Relaxed structures: Hf2IrCo2

The outermost plane of Co on both faces of a (100) film of Hf2IrCo2 was replaced by Fe, Ni or Ru. The film has 15 atoms in its cell. They relaxed, at the in-plane lattice that an earlier step gave it.

A (100) film of Hf2IrCo2, about 10 Å thick (on the ordered crystal's own axes), spin-polarized, relaxed in PBEsol:
15
Lattice="6.6055 0 0 0 3.3927 0 0 0 22.0249" pbc="T T F"
Hf 5.011 0 6.761
Co 0.996 1.696 6.851
Ir 3.289 1.696 7.802
Co 5.907 1.696 8.325
Hf 1.186 0 8.874
Hf 4.572 0 9.857
Co 2.504 1.696 10.235
Ir 0 1.696 11.012
Co 4.101 1.696 11.79
Hf 2.033 0 12.168
Hf 5.419 0 13.15
Co 0.698 1.696 13.699
Ir 3.317 1.696 14.223
Co 5.609 1.696 15.174
Hf 1.595 0 15.264

A (100) film of Hf2IrCo2, about 10 Å thick (on the ordered crystal's own axes), with Fe for the outermost Co, spin-polarized, relaxed in PBEsol:
15
Lattice="6.6055 0 0 0 3.3927 0 0 0 21.5028" pbc="T T F"
Hf 4.968 0 6.475
Fe 1.053 1.696 6.46
Ir 3.271 1.696 7.56
Co 5.947 1.696 7.979
Hf 1.169 0 8.668
Hf 4.566 0 9.576
Co 2.5 1.696 9.987
Ir 0 1.696 10.751
Co 4.106 1.696 11.516
Hf 2.039 0 11.927
Hf 5.437 0 12.835
Co 0.658 1.696 13.524
Ir 3.334 1.696 13.943
Hf 1.637 0 15.028
Fe 5.553 1.696 15.043

A (100) film of Hf2IrCo2, about 10 Å thick (on the ordered crystal's own axes), with Ni for the outermost Co, relaxed in PBEsol:
15
Lattice="6.6055 0 0 0 3.3927 0 0 0 21.5028" pbc="T T F"
Hf 5.104 0 6.524
Ni 1.017 1.696 6.54
Ir 3.328 1.696 7.53
Co 5.92 1.696 8.129
Hf 1.202 0 8.579
Hf 4.579 0 9.602
Co 2.507 1.696 9.964
Ir 0 1.696 10.751
Co 4.098 1.696 11.539
Hf 2.026 0 11.901
Hf 5.403 0 12.924
Co 0.685 1.696 13.374
Ir 3.277 1.696 13.972
Hf 1.502 0 14.979
Ni 5.588 1.696 14.963

A (100) film of Hf2IrCo2, about 10 Å thick (on the ordered crystal's own axes), with Ru for the outermost Co, relaxed in PBEsol:
15
Lattice="6.6055 0 0 0 3.3927 0 0 0 21.5028" pbc="T T F"
Ru 0.943 1.696 6.413
Hf 5.353 0 6.47
Ir 3.42 1.696 7.575
Co 5.893 1.696 8.224
Hf 1.291 0 8.459
Hf 4.604 0 9.646
Co 2.508 1.696 9.948
Ir 0 1.696 10.751
Co 4.098 1.696 11.555
Hf 2.001 0 11.857
Hf 5.315 0 13.044
Co 0.712 1.696 13.279
Ir 3.185 1.696 13.928
Hf 1.252 0 15.033
Ru 5.663 1.696 15.09
